Relaxed structures: ScGaN2

In ScGaN2, every Ga atom was replaced by Al or In. Each began in the structure of ScGaN2, and the atoms and the lattice relaxed within its symmetry.

ScGaN2 (Cm), relaxed in MS1 (VASP):
{"group": "Cm", "cell": {"a": 11.384, "b": 3.404, "c": 6.135, "beta": 121.78}, "sites": [["Ga", "2a", 0.0014, 0.5, 0.8528], ["Ga", "2a", 0.2523, 0.5, 0.4279], ["N", "2a", 0.1932, 0, 0.5032], ["N", "2a", 0.2134, 0.5, 0.0741], ["N", "2a", 0.435, 0, 0.0754], ["N", "2a", 0.4663, 0.5, 0.649], ["Sc", "2a", 0.2171, 0, 0.8751], ["Sc", "2a", 0.4714, 0.5, 0.2924]]}

ScGaN2 (Cm), relaxed in HISS (our DFT code):
{"group": "Cm", "cell": {"a": 11.326, "b": 3.368, "c": 6.05, "beta": 121.57}, "sites": [["Ga", "2a", 0.0008, 0.5, 0.851], ["Ga", "2a", 0.2525, 0.5, 0.4257], ["N", "2a", 0.1935, 0, 0.5044], ["N", "2a", 0.2096, 0.5, 0.0685], ["N", "2a", 0.435, 0, 0.0781], ["N", "2a", 0.4636, 0.5, 0.6468], ["Sc", "2a", 0.22, 0, 0.879], ["Sc", "2a", 0.475, 0.5, 0.2965]]}

ScAlN2 (C2/m), relaxed in HSE06 (our DFT code):
{"group": "C2/m", "cell": {"a": 10.531, "b": 3.467, "c": 6.161, "beta": 125.19}, "sites": [["Al", "4i", 0.1312, 0.5, 0.293], ["N", "4i", 0.1225, 0.5, 0.9751], ["N", "4i", 0.1314, 0, 0.4497], ["Sc", "4i", 0.1202, 0, 0.7912]]}

ScAlN2 (C2/m), relaxed in MS1 (VASP):
{"group": "C2/m", "cell": {"a": 10.605, "b": 3.483, "c": 6.21, "beta": 125.23}, "sites": [["Al", "4i", 0.1316, 0.5, 0.2933], ["N", "4i", 0.1225, 0.5, 0.9773], ["N", "4i", 0.1321, 0, 0.4492], ["Sc", "4i", 0.1201, 0, 0.7908]]}

ScAlN2 (C2/m), relaxed in HISS (our DFT code):
{"group": "C2/m", "cell": {"a": 10.512, "b": 3.454, "c": 6.139, "beta": 125.18}, "sites": [["Al", "4i", 0.1316, 0.5, 0.2931], ["N", "4i", 0.1229, 0.5, 0.9761], ["N", "4i", 0.1311, 0, 0.4489], ["Sc", "4i", 0.1201, 0, 0.7915]]}

ScInN2 (Cm), relaxed in HSE06 (our DFT code):
{"group": "Cm", "cell": {"a": 12.485, "b": 3.544, "c": 6.106, "beta": 118.65}, "sites": [["In", "2a", 0.0003, 0.5, 0.1649], ["In", "2a", 0.2535, 0, 0.5841], ["N", "2a", 0.0551, 0, 0.393], ["N", "2a", 0.0627, 0.5, 0.8908], ["N", "2a", 0.3016, 0, 0.9735], ["N", "2a", 0.3153, 0.5, 0.4765], ["Sc", "2a", 0.0072, 0, 0.6777], ["Sc", "2a", 0.2543, 0.5, 0.0895]]}

ScInN2 (Cm), relaxed in r2SCAN (our DFT code):
{"group": "Cm", "cell": {"a": 12.499, "b": 3.553, "c": 6.126, "beta": 118.73}, "sites": [["In", "2a", 0.0003, 0.5, 0.1645], ["In", "2a", 0.2536, 0, 0.584], ["N", "2a", 0.0548, 0, 0.393], ["N", "2a", 0.0627, 0.5, 0.8907], ["N", "2a", 0.301, 0, 0.9731], ["N", "2a", 0.3155, 0.5, 0.4765], ["Sc", "2a", 0.0076, 0, 0.6783], ["Sc", "2a", 0.2546, 0.5, 0.0899]]}

ScInN2 (Cm), relaxed in MS1 (VASP):
{"group": "Cm", "cell": {"a": 12.584, "b": 3.581, "c": 6.152, "beta": 118.56}, "sites": [["In", "2a", 0.0002, 0.5, 0.1632], ["In", "2a", 0.2524, 0, 0.5826], ["N", "2a", 0.0542, 0, 0.3916], ["N", "2a", 0.0636, 0.5, 0.8912], ["N", "2a", 0.3015, 0, 0.9729], ["N", "2a", 0.3153, 0.5, 0.4778], ["Sc", "2a", 0.0074, 0, 0.6796], ["Sc", "2a", 0.2554, 0.5, 0.091]]}

ScInN2 (Cm), relaxed in HISS (our DFT code):
{"group": "Cm", "cell": {"a": 12.424, "b": 3.53, "c": 6.079, "beta": 118.64}, "sites": [["In", "2a", 0.0005, 0.5, 0.1651], ["In", "2a", 0.2532, 0, 0.5839], ["N", "2a", 0.0552, 0, 0.3914], ["N", "2a", 0.0625, 0.5, 0.8919], ["N", "2a", 0.3022, 0, 0.9727], ["N", "2a", 0.3145, 0.5, 0.4775], ["Sc", "2a", 0.0071, 0, 0.6775], ["Sc", "2a", 0.2547, 0.5, 0.0899]]}

ScAlN2 (Cm), held on the lattice of ScGaN2, relaxed in HSE06 (our DFT code):
{"group": "Cm", "cell": {"a": 11.393, "b": 3.384, "c": 6.067, "beta": 121.45}, "sites": [["Al", "2a", 0.2526, 0.5, 0.421], ["Al", "2a", 0.4951, 0, 0.8429], ["N", "2a", 0.1993, 0.5, 0.0621], ["N", "2a", 0.2003, 0, 0.5086], ["N", "2a", 0.4377, 0, 0.081], ["N", "2a", 0.4584, 0.5, 0.6435], ["Sc", "2a", 0.223, 0, 0.8867], ["Sc", "2a", 0.4835, 0.5, 0.3041]]}

ScAlN2 (Cm), held on the lattice of ScGaN2, relaxed in PBEsol (our DFT code):
{"group": "Cm", "cell": {"a": 11.306, "b": 3.374, "c": 6.087, "beta": 121.77}, "sites": [["Al", "2a", 0.2513, 0.5, 0.42], ["Al", "2a", 0.4943, 0, 0.8414], ["N", "2a", 0.2007, 0, 0.51], ["N", "2a", 0.202, 0.5, 0.0639], ["N", "2a", 0.4389, 0, 0.0825], ["N", "2a", 0.4598, 0.5, 0.6443], ["Sc", "2a", 0.2218, 0, 0.8843], ["Sc", "2a", 0.4811, 0.5, 0.3034]]}

ScAlN2 (Cm), held on the lattice of ScGaN2, relaxed in r2SCAN (our DFT code):
{"group": "Cm", "cell": {"a": 11.408, "b": 3.381, "c": 6.077, "beta": 121.44}, "sites": [["Al", "2a", 0.2528, 0.5, 0.4214], ["Al", "2a", 0.4956, 0, 0.8432], ["N", "2a", 0.1992, 0.5, 0.0626], ["N", "2a", 0.2001, 0, 0.5077], ["N", "2a", 0.4377, 0, 0.0803], ["N", "2a", 0.4581, 0.5, 0.644], ["Sc", "2a", 0.2231, 0, 0.8863], ["Sc", "2a", 0.4833, 0.5, 0.3045]]}

ScAlN2 (Cm), held on the lattice of ScGaN2, relaxed in MS1 (VASP):
{"group": "Cm", "cell": {"a": 11.384, "b": 3.404, "c": 6.134, "beta": 121.77}, "sites": [["Al", "2a", 0.2526, 0.5, 0.4218], ["Al", "2a", 0.4951, 0, 0.844], ["N", "2a", 0.2017, 0, 0.5082], ["N", "2a", 0.2018, 0.5, 0.0671], ["N", "2a", 0.4383, 0, 0.0786], ["N", "2a", 0.4606, 0.5, 0.6472], ["Sc", "2a", 0.2197, 0, 0.8821], ["Sc", "2a", 0.4802, 0.5, 0.3009]]}

ScAlN2 (Cm), held on the lattice of ScGaN2, relaxed in HISS (our DFT code):
{"group": "Cm", "cell": {"a": 11.329, "b": 3.368, "c": 6.048, "beta": 121.53}, "sites": [["Al", "2a", 0.2527, 0.5, 0.4215], ["Al", "2a", 0.4956, 0, 0.8442], ["N", "2a", 0.2003, 0, 0.508], ["N", "2a", 0.2004, 0.5, 0.064], ["N", "2a", 0.4376, 0, 0.0797], ["N", "2a", 0.4594, 0.5, 0.6452], ["Sc", "2a", 0.2219, 0, 0.885], ["Sc", "2a", 0.4821, 0.5, 0.3024]]}
